Relaxed structures: CoBr2

In CoBr2, every Br atom was replaced by Cl or I. Each began in the structure of CoBr2, and the atoms and the lattice relaxed within its symmetry.

CoBr2 (P-3m1), spin-polarized, relaxed in rVV10 (our DFT code):
{"group": "P-3m1", "cell": {"a": 3.765, "c": 6.021}, "sites": [["Br", "2d", "1/3", "2/3", 0.2398], ["Co", "1a", 0, 0, 0]]}

CoBr2 (P-3m1), spin-polarized, relaxed in LDA (SIESTA):
{"group": "P-3m1", "cell": {"a": 3.535, "c": 5.717}, "sites": [["Br", "2d", "1/3", "2/3", 0.2456], ["Co", "1a", 0, 0, 0]]}

CoCl2 (P-3m1), spin-polarized, relaxed in rVV10 (our DFT code):
{"group": "P-3m1", "cell": {"a": 3.564, "c": 5.643}, "sites": [["Cl", "2d", "1/3", "2/3", 0.2374], ["Co", "1a", 0, 0, 0]]}

CoCl2 (P-3m1), spin-polarized, relaxed in r2SCAN+rVV10 (our DFT code):
{"group": "P-3m1", "cell": {"a": 3.526, "c": 5.698}, "sites": [["Cl", "2d", "1/3", "2/3", 0.2322], ["Co", "1a", 0, 0, 0]]}

CoCl2 (P-3m1), spin-polarized, relaxed in LDA (SIESTA):
{"group": "P-3m1", "cell": {"a": 3.323, "c": 5.468}, "sites": [["Cl", "2d", "1/3", "2/3", 0.2468], ["Co", "1a", 0, 0, 0]]}

CoI2 (P-3m1), spin-polarized, not the ground state, relaxed in rVV10 (our DFT code):
{"group": "P-3m1", "cell": {"a": 4.036, "c": 6.515}, "sites": [["Co", "1a", 0, 0, 0], ["I", "2d", "1/3", "2/3", 0.2392]]}

CoI2 (P-3m1), spin-polarized, not the ground state, relaxed in r2SCAN+rVV10 (our DFT code):
{"group": "P-3m1", "cell": {"a": 4.012, "c": 6.619}, "sites": [["Co", "1a", 0, 0, 0], ["I", "2d", "1/3", "2/3", 0.2337]]}

CoCl2 (P-3m1), held on the lattice of CoBr2, spin-polarized, relaxed in rVV10 (our DFT code):
{"group": "P-3m1", "cell": {"a": 3.765, "c": 6.021}, "sites": [["Cl", "2d", "1/3", "2/3", 0.2105], ["Co", "1a", 0, 0, 0]]}

CoCl2 (P-3m1), held on the lattice of CoBr2, spin-polarized, relaxed in r2SCAN+rVV10 (our DFT code):
{"group": "P-3m1", "cell": {"a": 3.719, "c": 6.09}, "sites": [["Cl", "2d", "1/3", "2/3", 0.2058], ["Co", "1a", 0, 0, 0]]}

CoCl2 (P-3m1), held on the lattice of CoBr2, spin-polarized, relaxed in LDA (SIESTA):
{"group": "P-3m1", "cell": {"a": 3.532, "c": 5.706}, "sites": [["Cl", "2d", "1/3", "2/3", 0.2197], ["Co", "1a", 0, 0, 0]]}
